Relaxed structures: HgSe

Films of HgSe with (110) faces were cut to different thicknesses. Each has the bulk's composition, and bare surfaces. The in-plane lattice was held at the bulk's, and all atoms relaxed.

The (110) surface of HgSe (F-43m), 4.3 Å film, relaxed in r2SCAN (VASP):
4
Lattice="6.193 0 0 0 4.3791 0 0 0 15.1729" pbc="T T F"
Se 1.767 0 6.276
Hg 2.878 2.19 7.232
Hg 5.975 0 7.94
Se 4.863 2.19 8.897

The (110) surface of HgSe (F-43m), 4.3 Å film, relaxed in PBEsol (VASP):
4
Lattice="6.146 0 0 0 4.3459 0 0 0 15.1729" pbc="T T F"
Se 1.752 0 6.279
Hg 2.858 2.173 7.229
Hg 5.931 0 7.944
Se 4.825 2.173 8.894

The (110) surface of HgSe (F-43m), 6.5 Å film, relaxed in r2SCAN (VASP):
6
Lattice="6.193 0 0 0 4.3791 0 0 0 17.3459" pbc="T T F"
Se 1.56 0 6.314
Hg 2.833 2.19 6.952
Hg 0.306 0 8.673
Se 4.841 2.19 8.673
Hg 2.833 2.19 10.394
Se 1.56 0 11.032

The (110) surface of HgSe (F-43m), 6.5 Å film, relaxed in PBEsol (VASP):
6
Lattice="6.146 0 0 0 4.3459 0 0 0 17.3459" pbc="T T F"
Se 1.548 0 6.33
Hg 2.811 2.173 6.974
Hg 0.297 0 8.673
Se 4.814 2.173 8.673
Hg 2.811 2.173 10.372
Se 1.548 0 11.016

The (110) surface of HgSe (F-43m), 8.7 Å film, relaxed in r2SCAN (VASP):
8
Lattice="6.193 0 0 0 4.3791 0 0 0 19.5188" pbc="T T F"
Se 1.708 0 6.25
Hg 2.84 2.19 7.177
Hg 6.13 0 8.151
Se 4.805 2.19 8.883
Se 1.708 0 10.636
Hg 3.034 2.19 11.368
Hg 5.937 0 12.341
Se 4.804 2.19 13.269

The (110) surface of HgSe (F-43m), 8.7 Å film, relaxed in PBEsol (VASP):
8
Lattice="6.146 0 0 0 4.3459 0 0 0 19.5188" pbc="T T F"
Se 1.664 0 6.283
Hg 2.808 2.173 7.171
Hg 6.143 0 8.273
Se 4.75 2.173 8.887
Se 1.677 0 10.632
Hg 3.07 2.173 11.246
Hg 5.882 0 12.348
Se 4.737 2.173 13.236

The (110) surface of HgSe (F-43m), 10.9 Å film, relaxed in r2SCAN (VASP):
10
Lattice="6.193 0 0 0 4.3791 0 0 0 21.6918" pbc="T T F"
Se 1.563 0 6.276
Hg 2.78 2.19 7.021
Hg 0.149 0 8.505
Se 4.773 2.19 8.711
Se 1.574 0 10.846
Hg 3.12 2.19 10.846
Se 4.773 2.19 12.981
Hg 0.149 0 13.187
Hg 2.78 2.19 14.67
Se 1.563 0 15.416
